Relaxed structures: Ca4ZnSn2

In Ca4ZnSn2, every Zn atom was replaced by Li, Cd or Hg. Each began in the structure of Ca4ZnSn2, and the atoms and the lattice relaxed within its symmetry.

Ca4ZnSn2 (R-3m), relaxed in PBEsol (GPAW):
{"group": "R-3m", "cell": {"a": 5.277, "c": 25.778}, "sites": [["Ca", "6c", 0, 0, 0.1242], ["Ca", "6c", 0, 0, 0.3745], ["Sn", "6c", 0, 0, 0.2495], ["Zn", "3a", 0, 0, 0]]}

Ca4ZnSn2 (R-3m), relaxed in LDA (SIESTA):
{"group": "R-3m", "cell": {"a": 5.189, "c": 25.353}, "sites": [["Ca", "6c", 0, 0, 0.1243], ["Ca", "6c", 0, 0, 0.3748], ["Sn", "6c", 0, 0, 0.2495], ["Zn", "3a", 0, 0, 0]]}

Ca4LiSn2 (R-3m), relaxed in PBEsol (GPAW):
{"group": "R-3m", "cell": {"a": 5.3, "c": 25.745}, "sites": [["Ca", "6c", 0, 0, 0.1287], ["Ca", "6c", 0, 0, 0.3802], ["Li", "3a", 0, 0, 0], ["Sn", "6c", 0, 0, 0.2546]]}

Ca4LiSn2 (R-3m), relaxed in LDA (SIESTA):
{"group": "R-3m", "cell": {"a": 5.229, "c": 25.228}, "sites": [["Ca", "6c", 0, 0, 0.1287], ["Ca", "6c", 0, 0, 0.3809], ["Li", "3a", 0, 0, 0], ["Sn", "6c", 0, 0, 0.2543]]}

Ca4CdSn2 (R-3m), relaxed in PBEsol (GPAW):
{"group": "R-3m", "cell": {"a": 5.319, "c": 25.951}, "sites": [["Ca", "6c", 0, 0, 0.1257], ["Ca", "6c", 0, 0, 0.3764], ["Cd", "3a", 0, 0, 0], ["Sn", "6c", 0, 0, 0.2497]]}

Ca4CdSn2 (R-3m), relaxed in LDA (SIESTA):
{"group": "R-3m", "cell": {"a": 5.234, "c": 25.52}, "sites": [["Ca", "6c", 0, 0, 0.1258], ["Ca", "6c", 0, 0, 0.3766], ["Cd", "3a", 0, 0, 0], ["Sn", "6c", 0, 0, 0.2496]]}

Ca4HgSn2 (R-3m), relaxed in PBEsol (GPAW):
{"group": "R-3m", "cell": {"a": 5.322, "c": 25.99}, "sites": [["Ca", "6c", 0, 0, 0.1248], ["Ca", "6c", 0, 0, 0.3753], ["Hg", "3a", 0, 0, 0], ["Sn", "6c", 0, 0, 0.2488]]}

Ca4HgSn2 (R-3m), relaxed in LDA (SIESTA):
{"group": "R-3m", "cell": {"a": 5.22, "c": 25.59}, "sites": [["Ca", "6c", 0, 0, 0.1246], ["Ca", "6c", 0, 0, 0.375], ["Hg", "3a", 0, 0, 0], ["Sn", "6c", 0, 0, 0.2483]]}

Ca4CdSn2 (R-3m), held on the lattice of Ca4ZnSn2, relaxed in r2SCAN (VASP):
{"group": "R-3m", "cell": {"a": 5.339, "c": 26.105}, "sites": [["Ca", "6c", 0, 0, 0.1256], ["Ca", "6c", 0, 0, 0.3761], ["Cd", "3a", 0, 0, 0], ["Sn", "6c", 0, 0, 0.249]]}

Ca4CdSn2 (R-3m), held on the lattice of Ca4ZnSn2, relaxed in PBEsol (GPAW):
{"group": "R-3m", "cell": {"a": 5.277, "c": 25.768}, "sites": [["Ca", "6c", 0, 0, 0.126], ["Ca", "6c", 0, 0, 0.3767], ["Cd", "3a", 0, 0, 0], ["Sn", "6c", 0, 0, 0.2498]]}

Ca4CdSn2 (R-3m), held on the lattice of Ca4ZnSn2, relaxed in LDA (SIESTA):
{"group": "R-3m", "cell": {"a": 5.19, "c": 25.35}, "sites": [["Ca", "6c", 0, 0, 0.1261], ["Ca", "6c", 0, 0, 0.3769], ["Cd", "3a", 0, 0, 0], ["Sn", "6c", 0, 0, 0.2497]]}
